Relaxed structures: Mg2AgSn2

Films of Mg2AgSn2 with (001) faces were cut to different thicknesses. Each has the bulk's composition, and bare surfaces. Indices refer to the conventional cell of the ordered crystal (I41/amd). The in-plane lattice was held at the bulk's, and all atoms relaxed.

The (001) surface of Mg2AgSn2 (I41/amd), 5.2 Å film, relaxed in PBEsol (VASP):
5
Lattice="4.6926 0 0 0 4.6926 0 0 0 16.2381" pbc="T T F"
Sn 0 2.346 6.539
Mg 2.346 0 6.618
Ag 0 0 8.119
Mg 0 2.346 9.62
Sn 2.346 0 9.699

The (001) surface of Mg2AgSn2 (I41/amd), 10.5 Å film, relaxed in PBEsol (VASP):
10
Lattice="4.6926 0 0 0 4.6926 0 0 0 21.4782" pbc="T T F"
Sn 0 2.346 6.519
Mg 2.346 0 6.64
Ag 0 0 8.145
Mg 0 2.346 9.574
Sn 2.346 0 9.765
Sn 2.346 2.346 11.713
Mg 0 0 11.904
Ag 0 2.346 13.333
Mg 2.346 2.346 14.838
Sn 0 0 14.959

The (001) surface of Mg2AgSn2 (I41/amd), 15.7 Å film, relaxed in PBEsol (VASP):
15
Lattice="4.6926 0 0 0 4.6926 0 0 0 26.7183" pbc="T T F"
Sn 0 2.346 6.547
Mg 2.346 0 6.675
Ag 0 0 8.197
Mg 0 2.346 9.611
Sn 2.346 0 9.828
Sn 2.346 2.346 11.784
Mg 0 0 11.861
Ag 0 2.346 13.359
Sn 0 0 14.934
Mg 2.346 2.346 14.857
Sn 2.346 0 16.891
Mg 0 2.346 17.107
Ag 2.346 2.346 18.522
Mg 2.346 0 20.044
Sn 0 2.346 20.172
